Relaxed structures: PdNiCuGa

In PdNiCuGa, every Ga atom was replaced by Al, Si or In. Each began in the structure of PdNiCuGa, and the atoms and the lattice relaxed within its symmetry.

PdNiCuGa (I-4m2), relaxed in LDA (VASP):
{"group": "I-4m2", "cell": {"a": 3.788, "c": 6.736}, "sites": [["Cu", "2d", 0, 0.5, 0.75], ["Ga", "2c", 0, 0.5, 0.25], ["Ni", "2a", 0, 0, 0], ["Pd", "2b", 0, 0, 0.5]]}

PdNiCuGa (I-4m2), relaxed in TPSS (VASP):
{"group": "I-4m2", "cell": {"a": 3.85, "c": 6.815}, "sites": [["Cu", "2d", 0, 0.5, 0.75], ["Ga", "2c", 0, 0.5, 0.25], ["Ni", "2a", 0, 0, 0], ["Pd", "2b", 0, 0, 0.5]]}

PdNiCuGa (I-4m2), relaxed in rMS-RPBEl (VASP):
{"group": "I-4m2", "cell": {"a": 3.847, "c": 6.832}, "sites": [["Cu", "2d", 0, 0.5, 0.75], ["Ga", "2c", 0, 0.5, 0.25], ["Ni", "2a", 0, 0, 0], ["Pd", "2b", 0, 0, 0.5]]}

PdNiCuGa (I-4m2), relaxed in HSE06 (our DFT code):
{"group": "I-4m2", "cell": {"a": 3.89, "c": 6.723}, "sites": [["Cu", "2d", 0, 0.5, 0.75], ["Ga", "2c", 0, 0.5, 0.25], ["Ni", "2a", 0, 0, 0], ["Pd", "2b", 0, 0, 0.5]]}

PdNiCuGa (I-4m2), relaxed in HSE12 (our DFT code):
{"group": "I-4m2", "cell": {"a": 3.895, "c": 6.678}, "sites": [["Cu", "2d", 0, 0.5, 0.75], ["Ga", "2c", 0, 0.5, 0.25], ["Ni", "2a", 0, 0, 0], ["Pd", "2b", 0, 0, 0.5]]}

PdNiCuGa (I-4m2), relaxed in optB88-vdW (SIESTA):
{"group": "I-4m2", "cell": {"a": 3.907, "c": 6.852}, "sites": [["Cu", "2d", 0, 0.5, 0.75], ["Ga", "2c", 0, 0.5, 0.25], ["Ni", "2a", 0, 0, 0], ["Pd", "2b", 0, 0, 0.5]]}

PdNiCuAl (I-4m2), relaxed in PBEsol (our DFT code):
{"group": "I-4m2", "cell": {"a": 3.83, "c": 6.742}, "sites": [["Al", "2c", 0, 0.5, 0.25], ["Cu", "2d", 0, 0.5, 0.75], ["Ni", "2a", 0, 0, 0], ["Pd", "2b", 0, 0, 0.5]]}

PdNiCuAl (I-4m2), relaxed in LDA (VASP):
{"group": "I-4m2", "cell": {"a": 3.797, "c": 6.685}, "sites": [["Al", "2c", 0, 0.5, 0.25], ["Cu", "2d", 0, 0.5, 0.75], ["Ni", "2a", 0, 0, 0], ["Pd", "2b", 0, 0, 0.5]]}

PdNiCuAl (I-4m2), relaxed in TPSS (VASP):
{"group": "I-4m2", "cell": {"a": 3.861, "c": 6.74}, "sites": [["Al", "2c", 0, 0.5, 0.25], ["Cu", "2d", 0, 0.5, 0.75], ["Ni", "2a", 0, 0, 0], ["Pd", "2b", 0, 0, 0.5]]}

PdNiCuAl (I-4m2), relaxed in rMS-RPBEl (VASP):
{"group": "I-4m2", "cell": {"a": 3.854, "c": 6.763}, "sites": [["Al", "2c", 0, 0.5, 0.25], ["Cu", "2d", 0, 0.5, 0.75], ["Ni", "2a", 0, 0, 0], ["Pd", "2b", 0, 0, 0.5]]}

PdNiCuAl (I-4m2), relaxed in HSE06 (our DFT code):
{"group": "I-4m2", "cell": {"a": 3.89, "c": 6.649}, "sites": [["Al", "2c", 0, 0.5, 0.25], ["Cu", "2d", 0, 0.5, 0.75], ["Ni", "2a", 0, 0, 0], ["Pd", "2b", 0, 0, 0.5]]}

PdNiCuAl (I-4m2), relaxed in HSE12 (our DFT code):
{"group": "I-4m2", "cell": {"a": 3.895, "c": 6.609}, "sites": [["Al", "2c", 0, 0.5, 0.25], ["Cu", "2d", 0, 0.5, 0.75], ["Ni", "2a", 0, 0, 0], ["Pd", "2b", 0, 0, 0.5]]}

PdNiCuSi (I-4m2), unstable to distortion according to a learned potential, relaxed in PBEsol (our DFT code):
{"group": "I-4m2", "cell": {"a": 3.727, "c": 6.861}, "sites": [["Cu", "2d", 0, 0.5, 0.75], ["Ni", "2a", 0, 0, 0], ["Pd", "2b", 0, 0, 0.5], ["Si", "2c", 0, 0.5, 0.25]]}

PdNiCuSi (I-4m2), unstable to distortion according to a learned potential, relaxed in LDA (VASP):
{"group": "I-4m2", "cell": {"a": 3.699, "c": 6.814}, "sites": [["Cu", "2d", 0, 0.5, 0.75], ["Ni", "2a", 0, 0, 0], ["Pd", "2b", 0, 0, 0.5], ["Si", "2c", 0, 0.5, 0.25]]}

PdNiCuSi (I-4m2), unstable to distortion according to a learned potential, relaxed in TPSS (VASP):
{"group": "I-4m2", "cell": {"a": 3.746, "c": 6.879}, "sites": [["Cu", "2d", 0, 0.5, 0.75], ["Ni", "2a", 0, 0, 0], ["Pd", "2b", 0, 0, 0.5], ["Si", "2c", 0, 0.5, 0.25]]}

PdNiCuSi (I-4m2), unstable to distortion according to a learned potential, relaxed in rMS-RPBEl (VASP):
{"group": "I-4m2", "cell": {"a": 3.738, "c": 6.889}, "sites": [["Cu", "2d", 0, 0.5, 0.75], ["Ni", "2a", 0, 0, 0], ["Pd", "2b", 0, 0, 0.5], ["Si", "2c", 0, 0.5, 0.25]]}

PdNiCuSi (I-4m2), unstable to distortion according to a learned potential, relaxed in HSE06 (our DFT code):
{"group": "I-4m2", "cell": {"a": 3.778, "c": 6.779}, "sites": [["Cu", "2d", 0, 0.5, 0.75], ["Ni", "2a", 0, 0, 0], ["Pd", "2b", 0, 0, 0.5], ["Si", "2c", 0, 0.5, 0.25]]}

PdNiCuSi (I-4m2), unstable to distortion according to a learned potential, relaxed in HSE12 (our DFT code):
{"group": "I-4m2", "cell": {"a": 3.784, "c": 6.725}, "sites": [["Cu", "2d", 0, 0.5, 0.75], ["Ni", "2a", 0, 0, 0], ["Pd", "2b", 0, 0, 0.5], ["Si", "2c", 0, 0.5, 0.25]]}

PdNiCuIn (I-4m2), relaxed in PBEsol (our DFT code):
{"group": "I-4m2", "cell": {"a": 3.927, "c": 7.216}, "sites": [["Cu", "2d", 0, 0.5, 0.75], ["In", "2c", 0, 0.5, 0.25], ["Ni", "2a", 0, 0, 0], ["Pd", "2b", 0, 0, 0.5]]}

PdNiCuIn (I-4m2), relaxed in LDA (VASP):
{"group": "I-4m2", "cell": {"a": 3.889, "c": 7.154}, "sites": [["Cu", "2d", 0, 0.5, 0.75], ["In", "2c", 0, 0.5, 0.25], ["Ni", "2a", 0, 0, 0], ["Pd", "2b", 0, 0, 0.5]]}

PdNiCuIn (I-4m2), relaxed in TPSS (VASP):
{"group": "I-4m2", "cell": {"a": 3.952, "c": 7.257}, "sites": [["Cu", "2d", 0, 0.5, 0.75], ["In", "2c", 0, 0.5, 0.25], ["Ni", "2a", 0, 0, 0], ["Pd", "2b", 0, 0, 0.5]]}

PdNiCuIn (I-4m2), relaxed in rMS-RPBEl (VASP):
{"group": "I-4m2", "cell": {"a": 3.953, "c": 7.258}, "sites": [["Cu", "2d", 0, 0.5, 0.75], ["In", "2c", 0, 0.5, 0.25], ["Ni", "2a", 0, 0, 0], ["Pd", "2b", 0, 0, 0.5]]}

PdNiCuIn (I-4m2), relaxed in HSE06 (our DFT code):
{"group": "I-4m2", "cell": {"a": 4.009, "c": 7.113}, "sites": [["Cu", "2d", 0, 0.5, 0.75], ["In", "2c", 0, 0.5, 0.25], ["Ni", "2a", 0, 0, 0], ["Pd", "2b", 0, 0, 0.5]]}

PdNiCuIn (I-4m2), relaxed in HSE12 (our DFT code):
{"group": "I-4m2", "cell": {"a": 4.012, "c": 7.077}, "sites": [["Cu", "2d", 0, 0.5, 0.75], ["In", "2c", 0, 0.5, 0.25], ["Ni", "2a", 0, 0, 0], ["Pd", "2b", 0, 0, 0.5]]}

PdNiCuIn (I-4m2), relaxed in optB88-vdW (SIESTA):
{"group": "I-4m2", "cell": {"a": 4.029, "c": 7.235}, "sites": [["Cu", "2d", 0, 0.5, 0.75], ["In", "2c", 0, 0.5, 0.25], ["Ni", "2a", 0, 0, 0], ["Pd", "2b", 0, 0, 0.5]]}

PdNiCuSi (I-4m2), held on the lattice of PdNiCuGa, spin-polarized, relaxed in r2SCAN (our DFT code):
{"group": "I-4m2", "cell": {"a": 3.853, "c": 6.778}, "sites": [["Cu", "2d", 0, 0.5, 0.75], ["Ni", "2a", 0, 0, 0], ["Pd", "2b", 0, 0, 0.5], ["Si", "2c", 0, 0.5, 0.25]]}

PdNiCuSi (I-4m2), held on the lattice of PdNiCuGa, spin-polarized, relaxed in PBEsol (our DFT code):
{"group": "I-4m2", "cell": {"a": 3.822, "c": 6.804}, "sites": [["Cu", "2d", 0, 0.5, 0.75], ["Ni", "2a", 0, 0, 0], ["Pd", "2b", 0, 0, 0.5], ["Si", "2c", 0, 0.5, 0.25]]}

PdNiCuSi (I-4m2), held on the lattice of PdNiCuGa, spin-polarized, relaxed in LDA (VASP):
{"group": "I-4m2", "cell": {"a": 3.788, "c": 6.736}, "sites": [["Cu", "2d", 0, 0.5, 0.75], ["Ni", "2a", 0, 0, 0], ["Pd", "2b", 0, 0, 0.5], ["Si", "2c", 0, 0.5, 0.25]]}

PdNiCuSi (I-4m2), held on the lattice of PdNiCuGa, spin-polarized, relaxed in TPSS (VASP):
{"group": "I-4m2", "cell": {"a": 3.85, "c": 6.815}, "sites": [["Cu", "2d", 0, 0.5, 0.75], ["Ni", "2a", 0, 0, 0], ["Pd", "2b", 0, 0, 0.5], ["Si", "2c", 0, 0.5, 0.25]]}

PdNiCuSi (I-4m2), held on the lattice of PdNiCuGa, spin-polarized, relaxed in rMS-RPBEl (VASP):
{"group": "I-4m2", "cell": {"a": 3.847, "c": 6.833}, "sites": [["Cu", "2d", 0, 0.5, 0.75], ["Ni", "2a", 0, 0, 0], ["Pd", "2b", 0, 0, 0.5], ["Si", "2c", 0, 0.5, 0.25]]}

PdNiCuSi (I-4m2), held on the lattice of PdNiCuGa, spin-polarized, relaxed in HSE06 (our DFT code):
{"group": "I-4m2", "cell": {"a": 3.89, "c": 6.724}, "sites": [["Cu", "2d", 0, 0.5, 0.75], ["Ni", "2a", 0, 0, 0], ["Pd", "2b", 0, 0, 0.5], ["Si", "2c", 0, 0.5, 0.25]]}

PdNiCuSi (I-4m2), held on the lattice of PdNiCuGa, spin-polarized, relaxed in HSE12 (our DFT code) (doubtful):
{"group": "I-4m2", "cell": {"a": 3.895, "c": 6.678}, "sites": [["Cu", "2d", 0, 0.5, 0.75], ["Ni", "2a", 0, 0, 0], ["Pd", "2b", 0, 0, 0.5], ["Si", "2c", 0, 0.5, 0.25]]}
